Triclinic V2Pb2O6F from first principles

The starting structure is that of Ca2Nb2O6F (Fd-3m), with Nb replaced by V, and Ca replaced by Pb.

Method
VASP relaxed the atoms and the lattice in PBE+U, with PBE PAW potentials (O, F, V_pv, Pb_d), a 520 eV cutoff, Gaussian smearing of 0.05 eV, U = 3.25 eV on V d and 4×4×4 k-points along the computed cell's own vectors. r2SCAN was run once at that geometry, with no U, from the same starting spins. The spins are collinear and spin–orbit coupling is left out, so no moment has an orbital part. An atom's moment is the part within a sphere round it, so the atoms' moments needn't add up to the cell's. In a test, such moments on V to Ni lay typically 0.2 to 0.4 μB from measured ordered moments. In a test, a search of spin orders like the one below ended with antiparallel spins for three in four known antiferromagnets, and with parallel ones for seven in eight ferromagnets.

Computing times, on virtual CPUs of a shared server
Method | k-points | Work | Runs | Total CPU time
PBE+U (VASP) | 4×4×4 | 1 cell of 22 atoms, relaxed | 39 | 77 h
r2SCAN (VASP) | 4×4×4 | 1 cell of 22 atoms, fixed geometry | 1 | 3.4 h
A total includes any relaxation, mostly from another method's geometry, and further runs for band edges, spin states, other properties or references, whose cells and meshes can differ.

The PBE+U formation energy is against the pure elements, each relaxed by the same method but with no U on V. It includes the fitted corrections of Wang et al. (2021) that the Materials Project uses: −0.687 eV for each O, −0.462 eV for each F and −1.700 eV for each V. In a test on known compounds, such values lay typically 0.05 eV per atom from measured enthalpies, and over 0.18 in one case of ten. It doesn't show whether the crystal is stable against other compounds.

Structure
The crystal is triclinic (P1). Its 22-atom cell in JSON:
{"lattice_angstrom": [[-0.3807, 5.0231, 5.4601], [5.1295, -0.1056, 5.1846], [5.4311, 5.0498, -0.4074]], "species": ["O", "O", "O", "O", "O", "O", "O", "O", "O", "O", "O", "O", "F", "F", "V", "V", "V", "V", "Pb", "Pb", "Pb", "Pb"], "fractional": [[0.689, 0.3079, 0.302], [0.5735, 0.9304, 0.552], [0.3204, 0.6838, 0.6713], [0.9416, 0.5422, 0.9813], [0.2673, 0.7051, 0.3063], [0.5793, 0.568, 0.9251], [0.6984, 0.3145, 0.6737], [0.9477, 0.9375, 0.5554], [0.5973, 0.922, 0.9213], [0.3293, 0.3302, 0.6486], [0.9402, 0.5557, 0.5872], [0.6593, 0.6938, 0.3083], [0.9373, 0.9676, 0.0483], [0.198, 0.264, 0.3202], [0.6224, 0.64, 0.6209], [0.1616, 0.6264, 0.5667], [0.6783, 0.6316, 0.0826], [0.6489, 0.1388, 0.6026], [0.0453, 0.1236, 0.2011], [0.5816, 0.0774, 0.1617], [0.0963, 0.1713, 0.6719], [0.2114, 0.6163, 0.0403]]}

Spin moments in μB, in the same order of atoms:
PBE+U: 0.01 −0.04 0.00 0.00 0.00 0.00 0.04 0.01 0.00 0.00 0.00 0.00 0.00 0.00 1.02 −0.01 0.00 −1.03 −0.01 0.00 0.00 0.00
r2SCAN: −0.01 0.06 0.00 0.00 0.00 0.00 −0.05 −0.01 0.00 0.00 0.00 −0.01 0.00 0.00 −0.98 0.01 0.00 0.99 0.01 0.00 0.00 0.00

Results
Net spin moment of the 22-atom cell: PBE+U gives 0.00 μB, r2SCAN gives 0.01 μB
Formation energy: PBE+U gives −2.152 eV/atom
Volume: PBE+U gives 13.93 Å³ per atom

In PBE+U the state given has antiparallel spins that cancel, and a gap at the computed k-points. Its spins started with sizes of 3 μB on V. The crystal was first relaxed from a start with parallel spins, and two other patterns of signs were then tried at that geometry. The lower lay 70 meV per atom of V below the first state, so it was relaxed in its turn and was taken further. The first had parallel spins, with a net moment of 2.00 μB for this cell. An order that wasn't tried may lie lower. While the symmetry was kept, the lowest of these states had partly filled d levels and no gap. So it was relaxed again with no symmetry, which lets the d orbitals fill otherwise. That lowered it by 71 meV per atom, and gave the structure and values here. The orders weren't compared again. Any distortions of under 0.02 Å were then averaged out. The crystal started in the space group Fd-3m and ended in P1. That change may belong to this one state at 0 K, and need not be seen in a sample.